Relaxed structures: InAl3O6

In InAl3O6, every In atom was replaced by La or Lu. Each began in the structure of InAl3O6, and the atoms and the lattice relaxed within its symmetry.

LaAl3O6 (R3), held on the lattice of InAl3O6, relaxed in PBE:
{"group": "R3", "cell": {"a": 5.005, "c": 13.462}, "sites": [["Al", "3a", 0, 0, 0.343], ["Al", "3a", 0, 0, 0.6516], ["Al", "3a", 0, 0, 0.8552], ["La", "3a", 0, 0, 0.1059], ["O", "9b", 0.003, 0.3577, 0.5952], ["O", "9b", 0.125, 0.7757, 0.4195]]}
